Relaxed structures: Na3AuIn2

One point defect at a time was put into Na3AuIn2: Au-on-Na antisite; In-on-Au antisite; In interstitial. The perfect cell has 24 atoms. Its lattice was held, and the atoms relaxed.

Na3AuIn2 (Fd-3m), relaxed in r2SCAN (VASP):
{"group": "Fd-3m", "origin": 2, "cell": {"a": 13.503}, "sites": [["Au", "16c", 0, 0, 0], ["In", "32e", 0.0415, 0.0415, 0.2085], ["Na", "48f", 0.0803, 0.375, 0.875]]}

Na3AuIn2 (Fd-3m), relaxed in PBEsol (VASP):
{"group": "Fd-3m", "origin": 2, "cell": {"a": 13.418}, "sites": [["Au", "16c", 0, 0, 0], ["In", "32e", 0.0416, 0.0416, 0.2084], ["Na", "48f", 0.0779, 0.375, 0.875]]}

A neutral Au-on-Na antisite in Na3AuIn2 (Fd-3m), 24-atom cell, relaxed in r2SCAN (VASP):
{"group": "Imm2", "cell": {"a": 9.548, "b": 9.548, "c": 13.503}, "sites": [["Au", "2b", 0, 0.5, 0.6085], ["Au", "4c", 0.2458, 0, 0.6228], ["Au", "4d", 0, 0.2457, 0.3678], ["In", "4c", 0.1633, 0.5, 0.3298], ["In", "4c", 0.1682, 0, 0.4171], ["In", "4d", 0, 0.1809, 0.5786], ["In", "4d", 0, 0.332, 0.1614], ["Na", "2a", 0, 0, 0.2052], ["Na", "2a", 0, 0, 0.7843], ["Na", "2b", 0, 0.5, 0.9566], ["Na", "8e", 0.2001, 0.3068, 0.7444], ["Na", "8e", 0.2202, 0.188, 0.0032]]}

A neutral Au-on-Na antisite in Na3AuIn2 (Fd-3m), 24-atom cell, relaxed in PBEsol (VASP):
{"group": "Imm2", "cell": {"a": 9.488, "b": 9.488, "c": 13.418}, "sites": [["Au", "2b", 0, 0.5, 0.5979], ["Au", "4c", 0.245, 0, 0.6233], ["Au", "4d", 0, 0.2459, 0.3678], ["In", "4c", 0.163, 0.5, 0.3311], ["In", "4c", 0.167, 0, 0.4181], ["In", "4d", 0, 0.1836, 0.5787], ["In", "4d", 0, 0.3329, 0.1617], ["Na", "2a", 0, 0, 0.204], ["Na", "2a", 0, 0, 0.7881], ["Na", "2b", 0, 0.5, 0.9535], ["Na", "8e", 0.1978, 0.3091, 0.7456], ["Na", "8e", 0.2158, 0.1876, 0.0031]]}

A neutral In-on-Au antisite in Na3AuIn2 (Fd-3m), 24-atom cell, relaxed in r2SCAN (VASP):
{"group": "R-3m", "cell": {"a": 9.548, "c": 23.388}, "sites": [["Au", "9d", 0, 0.5, 0.5], ["In", "3a", 0, 0, 0], ["In", "6c", 0, 0, 0.208], ["In", "18h", 0.1018, 0.5509, 0.7664], ["Na", "18h", 0.0629, 0.5314, 0.1089], ["Na", "18h", 0.065, 0.5325, 0.3603]]}

A neutral In-on-Au antisite in Na3AuIn2 (Fd-3m), 24-atom cell, relaxed in PBEsol (VASP):
{"group": "R-3m", "cell": {"a": 9.488, "c": 23.241}, "sites": [["Au", "9d", 0, 0.5, 0.5], ["In", "3a", 0, 0, 0], ["In", "6c", 0, 0, 0.208], ["In", "18h", 0.1021, 0.5511, 0.7667], ["Na", "18h", 0.0656, 0.5328, 0.1078], ["Na", "18h", 0.0677, 0.5339, 0.3594]]}

A neutral In interstitial in Na3AuIn2 (Fd-3m), 24-atom cell, relaxed in r2SCAN (VASP):
{"group": "F-43m", "cell": {"a": 13.503}, "sites": [["Au", "16e", 0.1239, 0.1239, 0.3761], ["In", "4d", 0.25, 0.25, 0.75], ["In", "16e", 0.0853, 0.0853, 0.5853], ["In", "16e", 0.1668, 0.1668, 0.1668], ["Na", "24f", 0, 0, 0.2049], ["Na", "24g", 0.0298, 0.25, 0.75]]}

A neutral In interstitial in Na3AuIn2 (Fd-3m), 24-atom cell, relaxed in PBEsol (VASP):
{"group": "F-43m", "cell": {"a": 13.418}, "sites": [["Au", "16e", 0.126, 0.126, 0.626], ["In", "4a", 0, 0, 0], ["In", "16e", 0.0832, 0.0832, 0.4168], ["In", "16e", 0.1648, 0.1648, 0.8352], ["Na", "24f", 0, 0, 0.2199], ["Na", "24g", 0.047, 0.25, 0.25]]}
